Crystal record: Y5Ir2Sb (I4/mcm)

The starting structure is a calculated one, made by putting other elements into a structure from the Materials Project or the Crystallography Open Database and relaxing it with the learned potential PET-OMat.

Method
Structure relaxed by r2SCAN in our DFT code. Also run on that structure: v2-sregTM (VASP). Relaxed separately: PBEsol (our DFT code) and the machine-learned potential PET-OMat-S.

Computing times, on virtual CPUs of a shared AMD EPYC server
Method | k-points | One run
r2SCAN (our DFT code) | 6×6×6 | 67 s on 2 CPUs
r2SCAN (VASP) | 6×6×6 | not given
PBEsol (our DFT code) | 6×6×6 | 90 s on 1 CPU
SCAN (VASP) | 6×6×6 | not given
v2-sregTM (VASP) | 6×6×6 | not given
HSE06 (our DFT code) | 6×6×6 | 64 s on 16 CPUs
HSE12s (our DFT code) | 6×6×6 | 64 s on 16 CPUs
PET-OMat-S | n/a | under 1 s on 1 CPU
One run is the wall time to compute the 16-atom cell from scratch, at fixed geometry with those k-points, plus any analysis of its bands, orbitals and charges, which differs between methods.

v2-sregTM is a simplified and regularised form of Tao and Mo's meta-GGA. The density of states is a broadened average over interpolated bands, and can be 20% or more from the value at the Fermi level itself. The k-mesh alone can make changes of about 3% in the density of states, so its trend here is hardly resolved.

Structure
The crystal is tetragonal (I4/mcm). Its primitive cell in extended XYZ format, in Å:
16
Lattice="-3.8834 3.8834 6.7269 3.8834 -3.8834 6.7269 3.8834 3.8834 -6.7269" pbc="T T T"
Y 0 0 0
Y 0 0 6.727
Y 1.223 5.106 1.808
Y 2.66 -1.223 4.919
Y 2.66 1.223 1.808
Y 1.223 2.66 4.919
Y 2.66 -1.223 8.535
Y 1.223 5.106 -1.808
Y 1.223 2.66 8.535
Y 2.66 1.223 -1.808
Sb 0 0 3.363
Sb 0 0 10.09
Ir -1.084 2.799 6.727
Ir 4.968 1.084 0
Ir 1.084 2.799 0
Ir 2.799 1.084 6.727

Properties
Property | Method and value
Formation energy (eV/atom) | r2SCAN gives −0.932, PBEsol gives −0.817, PET-OMat-S gives −0.834
Bulk modulus (GPa) | PBEsol gives 70, PET-OMat-S gives 62
Density of states within 0.4 eV of E_F (states/eV per atom) | r2SCAN gives 0.80, PBEsol gives 0.87, v2-sregTM gives 0.87
Shear modulus (GPa) | PBEsol gives 25, PET-OMat-S gives 23

Stability
At 0 K, PBEsol finds no imaginary vibration at the zone centre.